Relaxed structures: Ag5Al3

One point defect at a time was put into Ag5Al3: Al vacancy (next to 8 Ag and 4 Al); Ag vacancy (site 1 of 4); H interstitial. The perfect cell has 32 atoms. Its lattice was held, and the atoms relaxed.

Ag5Al3 (Cm), relaxed in r2SCAN:
{"group": "Cm", "cell": {"a": 5.735, "b": 5.735, "c": 8.549, "beta": 109.6}, "sites": [["Ag", "2a", 0.2335, 0, 0.4665], ["Ag", "2a", 0.4987, 0, 0.9981], ["Ag", "2a", 0.4995, 0.5, 0.9997], ["Ag", "4b", 0.1146, 0.25, 0.729], ["Al", "2a", 0.2448, 0.5, 0.489], ["Al", "4b", 0.3694, 0.25, 0.2389]]}

Ag5Al3 (Cm), relaxed in PBEsol:
{"group": "Cm", "cell": {"a": 5.704, "b": 5.704, "c": 8.464, "beta": 109.69}, "sites": [["Ag", "2a", 0.2328, 0, 0.466], ["Ag", "2a", 0.4989, 0.5, 0.9973], ["Ag", "2a", 0.4993, 0, 0.998], ["Ag", "4b", 0.1149, 0.25, 0.73], ["Al", "2a", 0.247, 0.5, 0.4945], ["Al", "4b", 0.3685, 0.25, 0.2367]]}

A neutral Al vacancy (next to 8 Ag and 4 Al) in Ag5Al3 (Cm), 32-atom cell, relaxed in r2SCAN:
31
Lattice="0 -8.1103 0 8.1103 0 0 -2.0276 -2.0276 8.054" pbc="T T T"
Ag 2.02 -6.077 0.009
Ag 6.088 -2.035 0.009
Ag 6.085 -6.08 0.059
Al 2.03 -8.129 1.887
Al 2.018 -4.039 1.887
Al 0.016 -2.038 1.887
Al 4.036 -2.025 1.887
Al 6.079 -8.11 1.962
Al 0.002 -6.072 1.961
Al 4.055 -6.086 1.962
Al 6.093 -4.053 1.961
Ag 0.002 -8.112 3.745
Ag 4.054 -4.053 3.745
Ag 4.056 -8.109 3.764
Ag 0.005 -4.05 3.759
Al 2.036 -2.019 3.929
Al 2.039 -6.09 3.974
Al 6.075 -2.016 3.974
Ag -0.009 -6.089 5.834
Ag 6.077 -4.065 5.834
Ag 2.028 -8.116 5.893
Ag 6.08 -8.108 5.867
Ag 4.058 -6.086 5.867
Ag 2.035 -4.049 5.863
Ag 0.006 -2.02 5.863
Ag 4.05 -2.027 5.893
Ag 2.029 -6.086 8.046
Ag 6.08 -6.086 7.974
Ag -0.007 -4.062 7.975
Ag 2.029 -2.027 8.042
Ag 6.08 -2.026 8.046

A neutral Al vacancy (next to 8 Ag and 4 Al) in Ag5Al3 (Cm), 32-atom cell, relaxed in PBEsol:
31
Lattice="0 -8.0667 0 8.0667 0 0 -2.0167 -2.0167 7.9694" pbc="T T T"
Ag 2.008 -6.043 0.006
Ag 6.054 -6.046 0.047
Ag 6.057 -2.025 0.006
Al 2.008 -4.02 1.849
Al 0.013 -2.025 1.849
Al 2.017 -8.081 1.851
Al 6.049 -8.059 1.932
Al 4.041 -6.051 1.932
Al -0.006 -6.042 1.933
Al 6.058 -4.039 1.933
Al 4.019 -2.016 1.851
Ag 0.005 -8.074 3.708
Ag 4.03 -8.07 3.723
Ag 0.009 -4.024 3.719
Ag 4.026 -4.028 3.708
Al 2.025 -2.009 3.937
Al 2.026 -6.057 3.975
Al 6.043 -2.007 3.975
Ag 2.017 -8.07 5.842
Ag 6.047 -8.057 5.803
Ag -0.016 -6.056 5.773
Ag 4.043 -6.053 5.803
Ag 2.024 -4.029 5.816
Ag 6.044 -4.049 5.773
Ag 0.004 -2.01 5.816
Ag 4.03 -2.016 5.842
Ag 2.02 -6.053 7.937
Ag 6.046 -6.054 7.883
Ag -0.008 -4.041 7.892
Ag 2.019 -2.014 7.948
Ag 6.047 -2.013 7.937

A neutral Ag vacancy (site 1 of 4) in Ag5Al3 (Cm), 32-atom cell, relaxed in r2SCAN:
31
Lattice="0 -8.1103 0 8.1103 0 0 -2.0276 -2.0276 8.054" pbc="T T T"
Ag 4.052 -4.058 0.01
Ag 6.129 -1.982 0.007
Al 2.011 -8.104 1.878
Al 6.1 -8.11 1.891
Al 0.006 -6.1 1.878
Al 4.049 -6.073 1.919
Al 2.037 -4.062 1.919
Al 6.073 -4.057 1.93
Al 0.001 -2.011 1.891
Al 4.054 -2.038 1.93
Ag 0.005 -8.105 3.716
Ag 4.051 -8.107 3.732
Ag 0.004 -4.059 3.732
Ag 4.053 -4.057 3.806
Al 2.034 -6.076 3.948
Al 6.076 -6.078 3.942
Al 2.033 -2.035 3.942
Al 6.076 -2.034 3.972
Ag 2.029 -8.112 5.871
Ag 6.082 -8.12 5.868
Ag -0.002 -6.081 5.871
Ag 4.057 -6.09 5.905
Ag 2.02 -4.053 5.905
Ag 6.09 -4.04 5.909
Ag -0.01 -2.028 5.868
Ag 4.071 -2.021 5.909
Ag 2.025 -10.135 8.049
Ag -0.05 -8.16 8.025
Ag 4.105 -8.159 8.049
Ag -2.025 -6.085 8.049
Ag -0.048 -4.006 8.049

A neutral Ag vacancy (site 1 of 4) in Ag5Al3 (Cm), 32-atom cell, relaxed in PBEsol:
31
Lattice="0 -8.0667 0 8.0667 0 0 -2.0167 -2.0167 7.9694" pbc="T T T"
Ag 6.086 -1.98 0.003
Al 1.996 -8.061 1.833
Al 6.07 -8.065 1.847
Al 0.006 -6.071 1.833
Al 0.002 -1.997 1.847
Al 4.027 -6.042 1.88
Al 2.024 -4.04 1.88
Al 6.041 -4.036 1.89
Al 4.031 -2.025 1.89
Ag 0.004 -8.063 3.677
Ag 4.03 -8.064 3.69
Ag 0.003 -4.037 3.69
Ag 4.033 -4.033 3.761
Al 2.024 -6.042 3.953
Al 6.042 -6.043 3.954
Al 2.024 -2.024 3.954
Al 6.043 -2.024 3.978
Ag 2.019 -8.069 5.814
Ag 6.049 -8.08 5.82
Ag 4.036 -6.056 5.848
Ag -0.002 -6.048 5.814
Ag 2.01 -4.031 5.848
Ag -0.013 -2.018 5.82
Ag 6.056 -4.015 5.86
Ag 4.052 -2.01 5.86
Ag -0.04 -8.107 7.935
Ag 6.053 -6.053 7.943
Ag 2.014 -2.013 7.943
Ag 4.073 -8.106 7.96
Ag 2.013 -6.054 7.959
Ag -0.039 -3.994 7.96

A neutral H interstitial in Ag5Al3 (Cm), 32-atom cell, relaxed in r2SCAN:
33
Lattice="0 -8.1103 0 8.1103 0 0 -2.0276 -2.0276 8.054" pbc="T T T"
Ag 0.01 -8.1 0.009
Ag 6.087 -2.023 0.063
Al 2.032 -8.109 1.919
Al 6.08 -8.102 1.923
Al 0.001 -6.078 1.919
Al 4.054 -6.091 1.91
Al 2.02 -4.056 1.91
Al 6.089 -4.061 1.914
Al 0.009 -2.03 1.923
Al 4.049 -2.021 1.914
Ag -0.002 -8.112 3.746
Ag 4.054 -4.056 3.681
Ag 4.056 -8.114 3.752
Ag -0.003 -4.054 3.752
Al 2.014 -6.097 3.917
Al 6.095 -6.095 3.918
Al 2.015 -2.016 3.918
Al 6.094 -2.017 3.92
Ag 4.055 -6.115 5.848
Ag 1.996 -4.055 5.848
Ag 2.018 -8.111 5.865
Ag 6.092 -8.113 5.872
Ag -0.001 -6.092 5.865
Ag 6.113 -4.054 5.857
Ag -0.003 -2.018 5.872
Ag 4.057 -1.997 5.857
H 4.051 -4.06 6.178
Ag 2.02 -10.129 8.042
Ag 0.001 -8.11 8.039
Ag 4.058 -8.111 8.031
Ag -2.018 -6.09 8.042
Ag 2.022 -6.089 8.041
Ag 0 -4.053 8.031

A neutral H interstitial in Ag5Al3 (Cm), 32-atom cell, relaxed in PBEsol:
33
Lattice="0 -8.0667 0 8.0667 0 0 -2.0167 -2.0167 7.9694" pbc="T T T"
Ag 6.052 -2.014 0.052
Al 2.021 -8.065 1.88
Al 6.047 -8.057 1.888
Al 4.032 -6.057 1.875
Al 0.002 -6.046 1.88
Al 2.01 -4.035 1.875
Al 6.055 -4.041 1.883
Al 0.01 -2.02 1.888
Al 4.026 -2.011 1.883
Ag 0 -8.067 3.707
Ag 4.033 -8.068 3.713
Ag -0.001 -4.033 3.713
Ag 4.031 -4.036 3.655
Al 2 -6.067 3.913
Al 6.065 -6.066 3.918
Al 2.001 -2.002 3.918
Al 6.065 -2.002 3.917
Ag 2.009 -8.067 5.813
Ag 6.058 -8.069 5.819
Ag 0 -6.058 5.813
Ag 4.034 -6.079 5.801
Ag 1.988 -4.033 5.801
Ag 6.078 -4.032 5.807
Ag -0.003 -2.009 5.819
Ag 4.035 -1.988 5.807
H 4.03 -4.036 6.051
Ag 4.035 -8.067 7.95
Ag 2.013 -6.054 7.939
Ag 6.056 -6.055 7.94
Ag 0 -4.032 7.95
Ag 2.012 -2.011 7.94
Ag -2.01 -10.077 7.958
Ag 0.001 -8.066 7.953
